Relaxed structures: Rb2SiF6

Films of Rb2SiF6 with (110) faces were cut to different thicknesses. Each has the bulk's composition, and bare surfaces. The in-plane lattice was held at the bulk's, and all atoms relaxed.

The (110) surface of Rb2SiF6 (Fm-3m), 5.9 Å film, relaxed in r2SCAN (VASP):
18
Lattice="5.9296 0 0 0 8.3857 0 0 0 18.3888" pbc="T T F"
F 1.739 4.193 6.653
F 4.191 4.193 6.653
Rb 0 2.206 7.739
Rb 0 6.179 7.739
F 2.965 2.49 7.847
Si 2.965 4.193 7.803
F 2.965 5.896 7.847
F 1.767 4.193 9.051
F 4.162 4.193 9.051
F 1.198 0 9.338
F 4.732 0 9.338
F 0 1.703 10.542
F 0 6.683 10.542
Si 0 0 10.586
Rb 2.965 1.987 10.65
Rb 2.965 6.399 10.65
F 1.226 0 11.736
F 4.704 0 11.736

The (110) surface of Rb2SiF6 (Fm-3m), 5.9 Å film, relaxed in PBEsol (VASP):
18
Lattice="5.9397 0 0 0 8.4 0 0 0 18.3888" pbc="T T F"
F 1.735 4.2 6.657
F 4.205 4.2 6.657
Rb 0 2.229 7.755
Si 2.97 4.2 7.811
Rb 0 6.171 7.755
F 2.97 2.489 7.853
F 2.97 5.912 7.853
F 1.768 4.2 9.067
F 4.172 4.2 9.067
F 1.202 0 9.322
F 4.738 0 9.322
F 0 1.712 10.536
F 0 6.689 10.536
Si 0 0 10.578
Rb 2.97 1.971 10.634
Rb 2.97 6.429 10.634
F 1.235 0 11.732
F 4.705 0 11.732

The (110) surface of Rb2SiF6 (Fm-3m), 8.9 Å film, relaxed in r2SCAN (VASP):
27
Lattice="5.9296 0 0 0 8.3857 0 0 0 21.3585" pbc="T T F"
F 1.736 4.193 6.575
F 4.194 4.193 6.575
Si 2.965 4.193 7.72
Rb 0 2.22 7.765
F 2.965 2.488 7.773
F 2.965 5.897 7.773
Rb 0 6.165 7.765
F 1.763 4.193 8.964
F 4.167 4.193 8.964
F 1.199 0 9.469
F 4.73 0 9.469
Si 0 0 10.679
F 0 1.702 10.679
Rb 2.965 2.118 10.679
Rb 2.965 6.268 10.679
F 0 6.684 10.679
F 1.199 0 11.889
F 4.73 0 11.889
F 1.763 4.193 12.394
F 4.167 4.193 12.394
Rb 0 2.22 13.594
F 2.965 2.488 13.586
Si 2.965 4.193 13.639
F 2.965 5.897 13.586
Rb 0 6.165 13.594
F 1.736 4.193 14.784
F 4.194 4.193 14.784

The (110) surface of Rb2SiF6 (Fm-3m), 8.9 Å film, relaxed in PBEsol (VASP):
27
Lattice="5.9397 0 0 0 8.4 0 0 0 21.3585" pbc="T T F"
F 1.732 4.2 6.569
F 4.207 4.2 6.569
Si 2.97 4.2 7.719
Rb 0 2.243 7.776
F 2.97 2.488 7.773
F 2.97 5.912 7.773
Rb 0 6.157 7.776
F 1.762 4.2 8.971
F 4.178 4.2 8.971
F 1.205 0 9.463
F 4.735 0 9.463
Si 0 0 10.679
F 0 1.711 10.679
Rb 2.97 2.121 10.679
Rb 2.97 6.279 10.679
F 0 6.689 10.679
F 1.205 0 11.895
F 4.735 0 11.895
F 1.762 4.2 12.388
F 4.178 4.2 12.388
Rb 0 2.243 13.583
F 2.97 2.488 13.585
Si 2.97 4.2 13.64
F 2.97 5.912 13.585
Rb 0 6.157 13.583
F 1.732 4.2 14.789
F 4.207 4.2 14.789

The (110) surface of Rb2SiF6 (Fm-3m), 11.9 Å film, relaxed in r2SCAN (VASP):
36
Lattice="5.9296 0 0 0 8.3857 0 0 0 24.3282" pbc="T T F"
F 1.738 4.193 6.586
F 4.192 4.193 6.586
Rb 0 2.221 7.737
Si 2.965 4.193 7.735
Rb 0 6.164 7.737
F 2.965 2.49 7.787
F 2.965 5.896 7.787
F 1.763 4.193 8.979
F 4.167 4.193 8.979
F 1.199 0 9.4
F 4.73 0 9.4
Si 0 0 10.61
F 0 1.702 10.614
F 0 6.684 10.614
Rb 2.965 2.116 10.693
Rb 2.965 6.27 10.693
F 1.204 0 11.812
F 4.725 0 11.812
F 1.761 4.193 12.516
F 4.169 4.193 12.516
Rb 0 2.077 13.635
Rb 0 6.309 13.635
F 2.965 2.491 13.714
Si 2.965 4.193 13.719
F 2.965 5.895 13.714
F 1.766 4.193 14.929
F 4.164 4.193 14.929
F 1.202 0 15.349
F 4.728 0 15.349
F 0 1.703 16.541
F 0 6.683 16.541
Si 0 0 16.593
Rb 2.965 1.972 16.591
Rb 2.965 6.414 16.591
F 1.227 0 17.742
F 4.703 0 17.742

The (110) surface of Rb2SiF6 (Fm-3m), 11.9 Å film, relaxed in PBEsol (VASP):
36
Lattice="5.9397 0 0 0 8.4 0 0 0 24.3282" pbc="T T F"
F 1.734 4.2 6.588
F 4.206 4.2 6.588
Si 2.97 4.2 7.741
Rb 0 2.243 7.75
F 2.97 2.489 7.794
F 2.97 5.911 7.794
Rb 0 6.157 7.75
F 1.762 4.2 8.993
F 4.177 4.2 8.993
F 1.204 0 9.385
F 4.735 0 9.385
Si 0 0 10.602
F 0 1.711 10.609
F 0 6.689 10.609
Rb 2.97 2.118 10.691
Rb 2.97 6.282 10.691
F 1.211 0 11.81
F 4.729 0 11.81
F 1.759 4.2 12.518
F 4.18 4.2 12.518
Rb 0 2.082 13.637
Rb 0 6.318 13.637
F 2.97 2.489 13.72
Si 2.97 4.2 13.727
F 2.97 5.911 13.72
F 1.766 4.2 14.943
F 4.174 4.2 14.943
F 1.207 0 15.335
F 4.732 0 15.335
F 0 1.711 16.534
F 0 6.689 16.534
Si 0 0 16.587
Rb 2.97 1.957 16.578
Rb 2.97 6.443 16.578
F 1.236 0 17.74
F 4.704 0 17.74
